BaLi5 (P6/mmm)

This crystal was derived from BaAu5 (P6/mmm) by replacing Au by Li.

PBEsol: plane-wave DFT (our DFT code), gave the structure
MACE-MPA-0: machine-learned potential, relaxed for itself

Computing times, on virtual CPUs of a shared Intel Xeon (Granite Rapids) server
Method | k-points | One run
PBEsol (our DFT code) | 7×7×8 | 12 s on 1 CPU
r2SCAN (our DFT code) | 7×7×8 | 16 s on 1 CPU
MACE-MPA-0 | n/a | under 1 s on 1 CPU
One run is the wall time to compute the 6-atom cell from scratch, at fixed geometry with those k-points, plus any analysis of its bands, orbitals and charges, which differs between methods.

The plasma energy is the unscreened one, from the bands' slopes on the Fermi surface, which was sampled on a fine grid of its own, and not on the k-mesh. It is not the plasmon's energy, which is shifted by transitions between bands. Among metals that have been measured, Drude fits to optical data mostly come within 10% of such values for simple and noble metals. They are up to about 40% lower for transition metals and their compounds, and lower still for strongly correlated ones. The mean over directions is a root mean square, and can be far from the value in any one direction: here the values in the basal plane and along c differ by a factor of up to 1.9. The resistivity is only the part that phonons cause in a perfect, ordered crystal, by the Boltzmann equation with harmonic phonons and no thermal expansion. ABINIT's is scaled to our DFT code's plasma energy. In tests, half of 39 compounds measured 1.2 to 2 times PBEsol's, in part from their defects. A third measured more, carbides often several times as much, and a few somewhat less. The mean over directions is the inverse of the mean conductivity, and is near a polycrystal's value.

The crystal is hexagonal (P6/mmm). Its primitive cell in JSON:
{"lattice_angstrom": [[6.3227, 0.0, 0.0], [-3.1613, 5.4756, 0.0], [0.0, 0.0, 4.8698]], "species": ["Ba", "Li", "Li", "Li", "Li", "Li"], "fractional": [[0.0, 0.0, 0.0], [0.6667, 0.3333, 0.0], [0.5, 0.0, 0.5], [0.5, 0.5, 0.5], [0.0, 0.5, 0.5], [0.3333, 0.6667, 0.0]]}

At 0 K, PBEsol finds no imaginary vibration in a supercell of 72 atoms.

Method | Formation energy (eV/atom) | Volume per atom (Å³) | Resistivity from phonons at 300 K (mean over directions), in μΩ cm | Drude plasma energy (mean over directions), in eV
PBEsol | 0.020 | 28.10 | 51.0 | 3.40
MACE-MPA-0 | 0.020 | 28.68 | n/a | n/a

It has no band gap in PBEsol. r2SCAN in our DFT code disagrees on the resistivity from phonons at 300 K (mean over directions), giving 31.3 μΩ cm.